Relaxed structures: La2Zn4SnGe3

In La2Zn4SnGe3, one Ge atom in 9 (4-fold site) was replaced by Al, Si or In. All runs used one cell of 30 atoms, in which the atoms and the lattice relaxed.

La2Zn4SnGe3 (C222), relaxed in PBEsol:
{"group": "C222", "cell": {"a": 6.327, "b": 6.336, "c": 10.065}, "sites": [["Ge", "2d", 0, 0, 0.5], ["Ge", "4k", 0.25, 0.25, 0.1243], ["La", "4k", 0.25, 0.25, 0.7568], ["Sn", "2c", 0, 0.5, 0.5], ["Zn", "2a", 0, 0, 0], ["Zn", "2b", 0, 0.5, 0], ["Zn", "4k", 0.25, 0.25, 0.3631]]}

Al substituting for Ge (4-fold site) in La2Zn4SnGe3 (C222), 1 in 9, relaxed in PBEsol:
{"group": "C222", "cell": {"a": 6.195, "b": 18.684, "c": 10.395}, "sites": [["Al", "2d", 0, 0, 0.5], ["Ge", "4h", 0, 0.3362, 0.5], ["Ge", "4k", 0.25, 0.25, 0.1336], ["Ge", "8l", 0.2494, 0.4151, 0.875], ["La", "4k", 0.25, 0.25, 0.7494], ["La", "8l", 0.2496, 0.0833, 0.2416], ["Sn", "2c", 0, 0.5, 0.5], ["Sn", "4h", 0, 0.1623, 0.5], ["Zn", "2a", 0, 0, 0], ["Zn", "2b", 0, 0.5, 0], ["Zn", "4g", 0, 0.1697, 0], ["Zn", "4g", 0, 0.3306, 0], ["Zn", "4k", 0.25, 0.25, 0.3672], ["Zn", "8l", 0.2453, 0.0796, 0.6438]]}

Si substituting for Ge (4-fold site) in La2Zn4SnGe3 (C222), 1 in 9, relaxed in PBEsol:
{"group": "C222", "cell": {"a": 6.305, "b": 18.91, "c": 10.095}, "sites": [["Ge", "4h", 0, 0.3344, 0.5], ["Ge", "4k", 0.25, 0.25, 0.1237], ["Ge", "8l", 0.2497, 0.4169, 0.8735], ["La", "4k", 0.25, 0.25, 0.7571], ["La", "8l", 0.2495, 0.417, 0.2454], ["Si", "2d", 0, 0, 0.5], ["Sn", "2c", 0, 0.5, 0.5], ["Sn", "4h", 0, 0.1677, 0.5], ["Zn", "2a", 0, 0, 0], ["Zn", "2b", 0, 0.5, 0], ["Zn", "4g", 0, 0.1657, 0], ["Zn", "4g", 0, 0.3341, 0], ["Zn", "4k", 0.25, 0.25, 0.3617], ["Zn", "8l", 0.2412, 0.0812, 0.635]]}

In substituting for Ge (4-fold site) in La2Zn4SnGe3 (C222), 1 in 9, relaxed in PBEsol:
{"group": "C222", "cell": {"a": 6.315, "b": 19.032, "c": 10.161}, "sites": [["Ge", "4h", 0, 0.3345, 0.5], ["Ge", "4k", 0.25, 0.25, 0.1302], ["Ge", "8l", 0.2499, 0.4152, 0.8794], ["In", "2d", 0, 0, 0.5], ["La", "4k", 0.25, 0.25, 0.7511], ["La", "8l", 0.249, 0.0837, 0.2382], ["Sn", "2c", 0, 0.5, 0.5], ["Sn", "4h", 0, 0.1642, 0.5], ["Zn", "2a", 0, 0, 0], ["Zn", "2b", 0, 0.5, 0], ["Zn", "4g", 0, 0.1701, 0], ["Zn", "4g", 0, 0.3303, 0], ["Zn", "4k", 0.25, 0.25, 0.3678], ["Zn", "8l", 0.2425, 0.4158, 0.6438]]}
